Crystal record: Cd6SSe2Te3 (C2)

Cd6SSe2Te3 was derived from Ge6SSe2Te3 (C2; itself made from GeSe by substitution) by replacing Ge by Cd.

Method
The geometry is from PBE (VASP, 500 eV cutoff) under symmetry constraints. Values from the machine-learned potential PET-OMAD-S follow a separate relaxation.

Computing times, on virtual CPUs of a shared server
Method | k-points | One run
PBE (VASP) | 5×5×4 | 3.2 min on 6 CPUs
PET-OMAD-S | n/a | under 1 s on 1 CPU
One run is the wall time to compute the 12-atom cell from scratch, at fixed geometry with those k-points, plus any analysis of its bands, orbitals and charges, which differs between methods.

A machine-learned potential finds that this structure, once disturbed, distorts and gains at least 42 meV per atom. The formation energy's elemental references include the S8 molecule.

Structure
data_Cd6SSe2Te3
_symmetry_space_group_name_H-M 'C2'
_symmetry_Int_Tables_number 5
_cell_length_a 7.201
_cell_length_b 12.953
_cell_length_c 7.267
_cell_angle_alpha 90
_cell_angle_beta 110.02
_cell_angle_gamma 90
loop_
_atom_site_label
_atom_site_fract_x
_atom_site_fract_y
_atom_site_fract_z
S1 0 0.7843 0
Cd1 0.2689 0.2605 0.235
Cd2 0.2483 0.9074 0.2436
Cd3 0.2386 0.0675 0.7414
Se1 0 0.9009 0.5
Se2 0 0.4343 0
Te1 0 0.2374 0.5
Te2 0 0.106 0
Te3 0 0.5662 0.5

Stability
At 0 K, PET-OMAD-S finds no imaginary vibration at the zone centre.

Properties
Property | PBE | PET-OMAD-S
Formation energy (eV/atom) | −0.364 | −0.353
Volume per atom (Å³) | 26.54 | 24.23
Bulk modulus (GPa) | n/a | 61

It has no band gap in PBE.